Relaxed structures: KCdF3

In KCdF3, every Cd atom was replaced by Mg, Hg or Pb. Each began in the structure of KCdF3, and the atoms and the lattice relaxed within its symmetry.

KCdF3 (Pm-3m), relaxed in TPSS (VASP):
{"group": "Pm-3m", "cell": {"a": 4.45}, "sites": [["Cd", "1b", 0.5, 0.5, 0.5], ["F", "3c", 0, 0.5, 0.5], ["K", "1a", 0, 0, 0]]}

KCdF3 (Pm-3m), relaxed in PBEsol+D3 (SIESTA):
{"group": "Pm-3m", "cell": {"a": 4.354}, "sites": [["Cd", "1b", 0.5, 0.5, 0.5], ["F", "3c", 0, 0.5, 0.5], ["K", "1a", 0, 0, 0]]}

KMgF3 (Pm-3m), relaxed in TPSS (VASP):
{"group": "Pm-3m", "cell": {"a": 4.021}, "sites": [["F", "3c", 0, 0.5, 0.5], ["K", "1a", 0, 0, 0], ["Mg", "1b", 0.5, 0.5, 0.5]]}

KMgF3 (Pm-3m), relaxed in PBEsol+D3 (SIESTA):
{"group": "Pm-3m", "cell": {"a": 3.984}, "sites": [["F", "3c", 0, 0.5, 0.5], ["K", "1a", 0, 0, 0], ["Mg", "1b", 0.5, 0.5, 0.5]]}

KHgF3 (Pm-3m), unstable to distortion according to a learned potential, relaxed in PBEsol (GPAW):
{"group": "Pm-3m", "cell": {"a": 4.525}, "sites": [["F", "3c", 0, 0.5, 0.5], ["Hg", "1b", 0.5, 0.5, 0.5], ["K", "1a", 0, 0, 0]]}

KHgF3 (Pm-3m), unstable to distortion according to a learned potential, relaxed in TPSS (VASP):
{"group": "Pm-3m", "cell": {"a": 4.583}, "sites": [["F", "3c", 0, 0.5, 0.5], ["Hg", "1b", 0.5, 0.5, 0.5], ["K", "1a", 0, 0, 0]]}

KHgF3 (Pm-3m), unstable to distortion according to a learned potential, relaxed in PBEsol+D3 (SIESTA):
{"group": "Pm-3m", "cell": {"a": 4.473}, "sites": [["F", "3c", 0, 0.5, 0.5], ["Hg", "1b", 0.5, 0.5, 0.5], ["K", "1a", 0, 0, 0]]}

KPbF3 (Pm-3m), unstable to distortion according to a learned potential, relaxed in TPSS (VASP):
{"group": "Pm-3m", "cell": {"a": 4.825}, "sites": [["F", "3c", 0, 0.5, 0.5], ["K", "1a", 0, 0, 0], ["Pb", "1b", 0.5, 0.5, 0.5]]}

KPbF3 (Pm-3m), unstable to distortion according to a learned potential, relaxed in PBEsol+D3 (SIESTA):
{"group": "Pm-3m", "cell": {"a": 4.733}, "sites": [["F", "3c", 0, 0.5, 0.5], ["K", "1a", 0, 0, 0], ["Pb", "1b", 0.5, 0.5, 0.5]]}

KMgF3 (Pm-3m), held on the lattice of KCdF3, relaxed in PBEsol (GPAW):
{"group": "Pm-3m", "cell": {"a": 4.38}, "sites": [["F", "3c", 0, 0.5, 0.5], ["K", "1a", 0, 0, 0], ["Mg", "1b", 0.5, 0.5, 0.5]]}

KMgF3 (Pm-3m), held on the lattice of KCdF3, relaxed in TPSS (VASP):
{"group": "Pm-3m", "cell": {"a": 4.45}, "sites": [["F", "3c", 0, 0.5, 0.5], ["K", "1a", 0, 0, 0], ["Mg", "1b", 0.5, 0.5, 0.5]]}

KMgF3 (Pm-3m), held on the lattice of KCdF3, relaxed in PBEsol+D3 (SIESTA):
{"group": "Pm-3m", "cell": {"a": 4.354}, "sites": [["F", "3c", 0, 0.5, 0.5], ["K", "1a", 0, 0, 0], ["Mg", "1b", 0.5, 0.5, 0.5]]}
